Crystal record: Lu5Cr2In4 (Pbam)

The starting structure is that of Lu5Ni2In4 (Pbam), with Ni replaced by Cr.

VASP relaxed the atoms and the lattice in PBE, with PBE PAW potentials (Cr_pv, In_d, Lu_3), a 520 eV cutoff, Gaussian smearing of 0.1 eV and 3×2×8 k-points along the computed cell's own vectors. The spins are collinear and spin–orbit coupling is left out, so no moment has an orbital part. An atom's moment is the part within a sphere round it, so the atoms' moments needn't add up to the cell's. In a test, such moments on V to Ni lay typically 0.2 to 0.4 μB from measured ordered moments. In a test, a search of spin orders like the one below ended with antiparallel spins for three in four known antiferromagnets, and with parallel ones for seven in eight ferromagnets.

Computing times, on virtual CPUs of a shared Intel Xeon server
Method | k-points | Work | Runs | Total CPU time
PBE (VASP) | 3×2×8 | 1 cell of 22 atoms, relaxed | 5 | 18 h
A total includes any relaxation, mostly from another method's geometry, and further runs for band edges, spin states, other properties or references, whose cells and meshes can differ.

The PBE formation energy is against the pure elements, each relaxed by the same method, and has no fitted corrections. In a test on known compounds, such values lay typically 0.05 eV per atom from measured enthalpies, and over 0.18 in one case of ten. It doesn't show whether the crystal is stable against other compounds.

The crystal is orthorhombic, Pbam (No. 55), with a = 8.010 Å, b = 18.283 Å, c = 3.551 Å. These and the sites are of the conventional cell, and the computed one has 22 atoms.

Element | Site | Position | Spin moment in PBE (μB)
Cr | 4h | 0.4756, 0.3049, 1/2 | 3.13
In | 4h | 0.2071, 0.0692, 1/2 | −0.01
In | 4h | 0.0886, 0.3475, 1/2 | −0.03
Lu | 4g | 0.3811, 0.4198, 0 | 0.02
Lu | 4g | 0.2661, 0.2167, 0 | 0.05
Lu | 2c | 0, 1/2, 0 | 0.04

Property | Method and value
Net spin moment of the 22-atom cell | PBE gives 13.67 μB
Formation energy | PBE gives −0.157 eV/atom
Volume | PBE gives 23.64 Å³ per atom

In PBE the state given has parallel spins, and no gap or one of under 0.1 eV. Its spins started with sizes of 3 μB on Cr. The crystal was first relaxed from a start with parallel spins, and two other patterns of signs were then tried at that geometry. The first state is the one given. The nearest other had antiparallel spins that cancel, and lay 11 meV per atom of Cr above it. An order that wasn't tried may lie lower. The relaxation kept the symmetry of the atoms and their starting spins. Any distortions of under 0.02 Å were then averaged out.